Relaxed structures: TiTaRu2

A uniaxial stress strained TiTaRu2 along [001]. Positive strain is tensile. The atoms and the rest of the lattice relaxed, so that the only stress is the imposed one.

TiTaRu2 (P4/mmm), -1% uniaxial strain along [001], relaxed in PBE (VASP):
{"group": "P4/mmm", "cell": {"a": 3.126, "c": 6.247}, "sites": [["Ru", "2g", 0, 0, 0.2573], ["Ta", "1c", 0.5, 0.5, 0], ["Ti", "1d", 0.5, 0.5, 0.5]]}

TiTaRu2 (P4/mmm), +1% uniaxial strain along [001], relaxed in PBE (VASP):
{"group": "P4/mmm", "cell": {"a": 3.098, "c": 6.373}, "sites": [["Ru", "2g", 0, 0, 0.2593], ["Ta", "1c", 0.5, 0.5, 0], ["Ti", "1d", 0.5, 0.5, 0.5]]}

TiTaRu2 (P4/mmm), +2% uniaxial strain along [001], relaxed in PBE (VASP):
{"group": "P4/mmm", "cell": {"a": 3.087, "c": 6.436}, "sites": [["Ru", "2g", 0, 0, 0.2598], ["Ta", "1c", 0.5, 0.5, 0], ["Ti", "1d", 0.5, 0.5, 0.5]]}

TiTaRu2 (P4/mmm), +2% uniaxial strain along [001], other dimensions held, relaxed in PBE (VASP):
{"group": "P4/mmm", "cell": {"a": 3.111, "c": 6.436}, "sites": [["Ru", "2g", 0, 0, 0.2588], ["Ta", "1c", 0.5, 0.5, 0], ["Ti", "1d", 0.5, 0.5, 0.5]]}
